Relaxed structures: Ba2Se3

In Ba2Se3, every Ba atom was replaced by Ca or Sr. Each began in the structure of Ba2Se3, and the atoms and the lattice relaxed within its symmetry.

Ba2Se3 (P-1), relaxed in PBEsol (VASP):
{"group": "P-1", "cell": {"a": 5.095, "b": 5.121, "c": 6.619, "alpha": 81.94, "beta": 81.69, "gamma": 74.22}, "sites": [["Ba", "2i", 0.3185, 0.3158, 0.233], ["Se", "1a", 0, 0, 0], ["Se", "2i", 0.2879, 0.2886, 0.7273]]}

Ba2Se3 (P-1), relaxed in LDA (our DFT code):
{"group": "P-1", "cell": {"a": 5.05, "b": 5.053, "c": 6.546, "alpha": 81.67, "beta": 81.64, "gamma": 74.09}, "sites": [["Ba", "2i", 0.3186, 0.3184, 0.2321], ["Se", "1a", 0, 0, 0], ["Se", "2i", 0.2891, 0.2891, 0.7255]]}

Ba2Se3 (P-1), relaxed in rMS-RPBEl (VASP):
{"group": "P-1", "cell": {"a": 5.18, "b": 5.298, "c": 6.779, "alpha": 83.11, "beta": 81.98, "gamma": 74.59}, "sites": [["Ba", "2i", 0.3219, 0.309, 0.2349], ["Se", "1a", 0, 0, 0], ["Se", "2i", 0.2807, 0.285, 0.7316]]}

Ba2Se3 (P-1), relaxed in r2SCANh (our DFT code):
{"group": "P-1", "cell": {"a": 5.168, "b": 5.191, "c": 6.711, "alpha": 82.41, "beta": 82.19, "gamma": 74.48}, "sites": [["Ba", "2i", 0.3186, 0.3161, 0.2343], ["Se", "1a", 0, 0, 0], ["Se", "2i", 0.284, 0.2848, 0.7291]]}

Ca2Se3 (P-1), relaxed in PBEsol (VASP):
{"group": "P-1", "cell": {"a": 4.346, "b": 5.208, "c": 6.017, "alpha": 86.46, "beta": 77.25, "gamma": 74.44}, "sites": [["Ca", "2i", 0.3334, 0.2753, 0.2384], ["Se", "1a", 0, 0, 0], ["Se", "2i", 0.3049, 0.3169, 0.7214]]}

Ca2Se3 (P-1), relaxed in LDA (our DFT code):
{"group": "P-1", "cell": {"a": 4.279, "b": 5.149, "c": 5.931, "alpha": 86.53, "beta": 77.06, "gamma": 74.35}, "sites": [["Ca", "2i", 0.3326, 0.2749, 0.2384], ["Se", "1a", 0, 0, 0], ["Se", "2i", 0.3086, 0.3177, 0.7206]]}

Ca2Se3 (P-1), relaxed in r2SCAN (our DFT code):
{"group": "P-1", "cell": {"a": 4.388, "b": 5.264, "c": 6.062, "alpha": 87.6, "beta": 78.71, "gamma": 74.95}, "sites": [["Ca", "2i", 0.3422, 0.2775, 0.2379], ["Se", "1a", 0, 0, 0], ["Se", "2i", 0.2912, 0.315, 0.7239]]}

Ca2Se3 (P-1), relaxed in rMS-RPBEl (VASP):
{"group": "P-1", "cell": {"a": 4.482, "b": 5.306, "c": 6.157, "alpha": 87.19, "beta": 78.96, "gamma": 74.85}, "sites": [["Ca", "2i", 0.344, 0.2778, 0.2367], ["Se", "1a", 0, 0, 0], ["Se", "2i", 0.2867, 0.3136, 0.7254]]}

Ca2Se3 (P-1), relaxed in r2SCANh (our DFT code):
{"group": "P-1", "cell": {"a": 4.389, "b": 5.256, "c": 6.054, "alpha": 87.69, "beta": 78.92, "gamma": 75.01}, "sites": [["Ca", "2i", 0.3433, 0.2783, 0.2381], ["Se", "1a", 0, 0, 0], ["Se", "2i", 0.2889, 0.3141, 0.725]]}

Ca2Se3 (P-1), relaxed in HSE06 (our DFT code):
{"group": "P-1", "cell": {"a": 4.405, "b": 5.248, "c": 6.059, "alpha": 87.47, "beta": 78.96, "gamma": 74.9}, "sites": [["Ca", "2i", 0.3429, 0.2791, 0.2382], ["Se", "1a", 0, 0, 0], ["Se", "2i", 0.2881, 0.3138, 0.7257]]}

Sr2Se3 (P-1), relaxed in LDA (our DFT code):
{"group": "P-1", "cell": {"a": 4.564, "b": 5.204, "c": 6.238, "alpha": 85.21, "beta": 78.62, "gamma": 74.39}, "sites": [["Se", "1a", 0, 0, 0], ["Se", "2i", 0.2958, 0.3087, 0.7266], ["Sr", "2i", 0.3362, 0.2817, 0.2385]]}

Sr2Se3 (P-1), relaxed in r2SCAN (our DFT code):
{"group": "P-1", "cell": {"a": 4.675, "b": 5.331, "c": 6.386, "alpha": 86.03, "beta": 79.56, "gamma": 74.78}, "sites": [["Se", "1a", 0, 0, 0], ["Se", "2i", 0.2856, 0.3054, 0.7284], ["Sr", "2i", 0.3409, 0.2824, 0.2385]]}

Sr2Se3 (P-1), relaxed in rMS-RPBEl (VASP):
{"group": "P-1", "cell": {"a": 4.758, "b": 5.387, "c": 6.466, "alpha": 85.9, "beta": 79.74, "gamma": 74.82}, "sites": [["Se", "1a", 0, 0, 0], ["Se", "2i", 0.2818, 0.3035, 0.7302], ["Sr", "2i", 0.3406, 0.2824, 0.2382]]}

Sr2Se3 (P-1), relaxed in r2SCANh (our DFT code):
{"group": "P-1", "cell": {"a": 4.674, "b": 5.321, "c": 6.375, "alpha": 86.08, "beta": 79.7, "gamma": 74.81}, "sites": [["Se", "1a", 0, 0, 0], ["Se", "2i", 0.284, 0.3044, 0.7294], ["Sr", "2i", 0.3415, 0.2831, 0.2387]]}

Ca2Se3 (P-1), held on the lattice of Ba2Se3, relaxed in PBEsol (VASP):
{"group": "P-1", "cell": {"a": 5.095, "b": 5.122, "c": 6.62, "alpha": 81.94, "beta": 81.68, "gamma": 74.22}, "sites": [["Ca", "2i", 0.3023, 0.296, 0.211], ["Se", "1a", 0, 0, 0], ["Se", "2i", 0.3018, 0.3034, 0.7383]]}

Ca2Se3 (P-1), held on the lattice of Ba2Se3, relaxed in LDA (our DFT code):
{"group": "P-1", "cell": {"a": 5.051, "b": 5.052, "c": 6.546, "alpha": 81.65, "beta": 81.64, "gamma": 74.09}, "sites": [["Ca", "2i", 0.3003, 0.2988, 0.2129], ["Se", "1a", 0, 0, 0], ["Se", "2i", 0.3044, 0.3044, 0.7362]]}

Ca2Se3 (P-1), held on the lattice of Ba2Se3, relaxed in r2SCAN (our DFT code):
{"group": "P-1", "cell": {"a": 5.151, "b": 5.215, "c": 6.725, "alpha": 82.58, "beta": 81.93, "gamma": 74.48}, "sites": [["Ca", "2i", 0.3078, 0.2866, 0.2052], ["Se", "1a", 0, 0, 0], ["Se", "2i", 0.3001, 0.3016, 0.7438]]}

Ca2Se3 (P-1), held on the lattice of Ba2Se3, relaxed in rMS-RPBEl (VASP):
{"group": "P-1", "cell": {"a": 5.169, "b": 5.311, "c": 6.776, "alpha": 83.27, "beta": 81.88, "gamma": 74.58}, "sites": [["Ca", "2i", 0.3303, 0.2745, 0.2024], ["Se", "1a", 0, 0, 0], ["Se", "2i", 0.2973, 0.2985, 0.747]]}

Ca2Se3 (P-1), held on the lattice of Ba2Se3, relaxed in r2SCANh (our DFT code):
{"group": "P-1", "cell": {"a": 5.157, "b": 5.202, "c": 6.71, "alpha": 82.52, "beta": 82.07, "gamma": 74.49}, "sites": [["Ca", "2i", 0.3028, 0.2913, 0.2072], ["Se", "1a", 0, 0, 0], ["Se", "2i", 0.2986, 0.3005, 0.7438]]}

Ca2Se3 (P-1), held on the lattice of Ba2Se3, relaxed in HSE06 (our DFT code):
{"group": "P-1", "cell": {"a": 5.179, "b": 5.179, "c": 6.693, "alpha": 82.41, "beta": 82.42, "gamma": 74.49}, "sites": [["Ca", "2i", 0.2973, 0.299, 0.2064], ["Se", "1a", 0, 0, 0], ["Se", "2i", 0.2982, 0.2984, 0.7452]]}
